Tetragonal Cu9Hg2Ge from first principles

Cu9Hg2Ge was built from Cu9Zn2Ge (P4/mmm) by replacing Zn by Hg.

r2SCAN: meta-GGA DFT (our DFT code), gave the structure
HSE06: hybrid DFT (our DFT code), relaxed for itself
PBEsol: plane-wave DFT (our DFT code), relaxed for itself

Computing times, on virtual CPUs of a shared AMD EPYC server
Method | k-points | One run
r2SCAN (our DFT code) | 8×8×3 | 64 s on 1 CPU
PBEsol (our DFT code) | 8×8×3 | 41 s on 1 CPU
r2SCAN+SOC (our DFT code) | 8×8×3 | 2.5 min on 2 CPUs
HSE06 (our DFT code) | 8×8×3 | 1.7 min on 8 CPUs
HISS (our DFT code) | 8×8×3 | 49 s on 8 CPUs
One run is the wall time to compute the 12-atom cell from scratch, at fixed geometry with those k-points, plus any analysis of its bands, orbitals and charges, which differs between methods.

HSE06 tends to make a metal's bands too wide and its moments too large, so a GGA is often nearer to measurement. The density of states is a broadened average over interpolated bands, and can be 20% or more from the value at the Fermi level itself.

The crystal is tetragonal (P4/mmm). Its primitive cell in JSON:
{"lattice_angstrom": [[3.7934, 0.0, 0.0], [0.0, 3.7934, 0.0], [0.0, 0.0, 11.0857]], "species": ["Cu", "Cu", "Cu", "Cu", "Cu", "Cu", "Cu", "Cu", "Cu", "Hg", "Hg", "Ge"], "fractional": [[0.0, 0.0, 0.0], [0.0, 0.5, 0.5], [0.5, 0.0, 0.5], [0.0, 0.0, 0.3246], [0.0, 0.0, 0.6754], [0.0, 0.5, 0.1537], [0.0, 0.5, 0.8463], [0.5, 0.0, 0.1537], [0.5, 0.0, 0.8463], [0.5, 0.5, 0.329], [0.5, 0.5, 0.671], [0.5, 0.5, 0.0]]}

At 0 K, PBEsol finds no imaginary vibration at the zone centre. In r2SCAN it is unstable against its elements.

Property | Method and value
Formation energy (eV/atom) | r2SCAN gives 0.096, HSE06 gives 0.026, PBEsol gives 0.052
Volume per atom (Å³) | r2SCAN gives 13.29, HSE06 gives 13.74, PBEsol gives 13.07
Bulk modulus (GPa) | r2SCAN gives 137, HSE06 gives 115, PBEsol gives 145
Density of states within 0.4 eV of E_F (states/eV per atom) | r2SCAN gives 0.26, HSE06 gives 0.21, PBEsol gives 0.28

It has no band gap in r2SCAN. It has none in HSE06 or HISS either. MS0 in the program VASP has no result, as its relaxation didn't settle in 14 steps.